Relaxed structures: GeSiCSn

In GeSiCSn, every Ge atom was replaced by Hf, Ta or Pb. Each began in the structure of GeSiCSn, and the atoms and the lattice relaxed within its symmetry.

GeSiCSn (P3m1), unstable to distortion according to a learned potential, relaxed in PBE (GPAW):
{"group": "P3m1", "cell": {"a": 3.357, "c": 15.131}, "sites": [["C", "1a", 0, 0, 0.2389], ["C", "1c", "2/3", "1/3", 0.0348], ["Ge", "1b", "1/3", "2/3", 0.8312], ["Ge", "1c", "2/3", "1/3", 0.4564], ["Si", "1a", 0, 0, 0.3611], ["Si", "1b", "1/3", "2/3", 0.9962], ["Sn", "1c", "2/3", "1/3", 0.1811], ["Sn", "1c", "2/3", "1/3", 0.6522]]}

HfSiCSn (P3m1), unstable to distortion according to a learned potential, relaxed in PBE (GPAW):
{"group": "P3m1", "cell": {"a": 3.258, "c": 15.903}, "sites": [["C", "1a", 0, 0, 0.2347], ["C", "1c", "2/3", "1/3", 0.0362], ["Hf", "1b", "1/3", "2/3", 0.8206], ["Hf", "1c", "2/3", "1/3", 0.4776], ["Si", "1a", 0, 0, 0.349], ["Si", "1b", "1/3", "2/3", 0.9968], ["Sn", "1c", "2/3", "1/3", 0.1751], ["Sn", "1c", "2/3", "1/3", 0.662]]}

TaSiCSn (P3m1), unstable to distortion according to a learned potential, relaxed in PBE (GPAW):
{"group": "P3m1", "cell": {"a": 3.183, "c": 15.518}, "sites": [["C", "1a", 0, 0, 0.2386], ["C", "1c", "2/3", "1/3", 0.0327], ["Si", "1a", 0, 0, 0.355], ["Si", "1b", "1/3", "2/3", 0.9911], ["Sn", "1c", "2/3", "1/3", 0.1742], ["Sn", "1c", "2/3", "1/3", 0.6627], ["Ta", "1b", "1/3", "2/3", 0.8199], ["Ta", "1c", "2/3", "1/3", 0.4778]]}

PbSiCSn (P3m1), unstable to distortion according to a learned potential, relaxed in PBE (GPAW):
{"group": "P3m1", "cell": {"a": 3.32, "c": 17.786}, "sites": [["C", "1a", 0, 0, 0.2189], ["C", "1c", "2/3", "1/3", 0.042], ["Pb", "1b", "1/3", "2/3", 0.8506], ["Pb", "1c", "2/3", "1/3", 0.478], ["Si", "1a", 0, 0, 0.3224], ["Si", "1b", "1/3", "2/3", 0.0096], ["Sn", "1c", "2/3", "1/3", 0.168], ["Sn", "1c", "2/3", "1/3", 0.6625]]}

PbSiCSn (P3m1), held on the lattice of GeSiCSn, relaxed in PBE (GPAW):
{"group": "P3m1", "cell": {"a": 3.357, "c": 15.132}, "sites": [["C", "1a", 0, 0, 0.2272], ["C", "1c", "2/3", "1/3", 0.0319], ["Pb", "1b", "1/3", "2/3", 0.8279], ["Pb", "1c", "2/3", "1/3", 0.4749], ["Si", "1a", 0, 0, 0.3467], ["Si", "1b", "1/3", "2/3", 0.0001], ["Sn", "1c", "2/3", "1/3", 0.1747], ["Sn", "1c", "2/3", "1/3", 0.6685]]}
